Computed properties of In4AlGa3P8 (P3m1)

In4AlGa3P8 was built from InGaP2 (P3m1; itself made from InP by substitution) by replacing 25% of the Ga by Al in an ordered pattern.

How was it computed?
VASP relaxed the cell in PBEsol, with PBE PAW potentials (Al, P, Ga_d, In_d), a 450 eV cutoff, Gaussian smearing of 0.02 eV. That geometry also served for the hybrid HSE06@PBE (GPAW). A copy was also relaxed with the machine-learned potential MACE-MPA-0.

Computing times, on virtual CPUs of a shared server
Method | k-points | One run
PBEsol (VASP) | 4×4×4 | not given
HSE06@PBE (GPAW) | 2×2×3 | 77 s on 4 CPUs
MACE-MPA-0 | n/a | under 1 s on 1 CPU
One run is the wall time to compute the 16-atom cell from scratch, at fixed geometry with those k-points, plus any analysis of its bands, orbitals and charges, which differs between methods.

The formation energy's elemental references include orthorhombic P.

What does the calculation predict?
Property | PBEsol | HSE06@PBE | MACE-MPA-0
Band gap (eV) | 0.84 | 1.66 | n/a
Formation energy (eV/atom) | −0.294 | n/a | −0.328
Volume per atom (Å³) | 22.67 | n/a | 23.71
Bulk modulus (GPa) | n/a | n/a | 73

In PBEsol the gap is direct; the valence edge is mainly P p; the conduction edge is mainly Ga s and P s.

What is known of its stability?
At 0 K, MACE-MPA-0 finds no imaginary vibration in a supercell of 32 atoms.

Where are the atoms?
The crystal is trigonal (P3m1). Its primitive cell in fractional coordinates:
a, b, c = 7.988, 7.988, 6.564 Å; α, β, γ = 90°, 90°, 120°
P 0.3333 0.6667 0.8679
P 0.1754 0.8246 0.3615
P 0.3162 0.1581 0.8873
P 0.1754 0.3508 0.3615
P 0.8419 0.6838 0.8873
P 0.6492 0.8246 0.3615
P 0.8419 0.1581 0.8873
P 0.6667 0.3333 0.3822
Al 0.3333 0.6667 0.4992
Ga 0.1687 0.8313 0.0003
Ga 0.1687 0.3373 0.0003
Ga 0.6627 0.8313 0.0003
In 0.3261 0.163 0.5014
In 0.837 0.6739 0.5014
In 0.837 0.163 0.5014
In 0.6667 0.3333 0.9991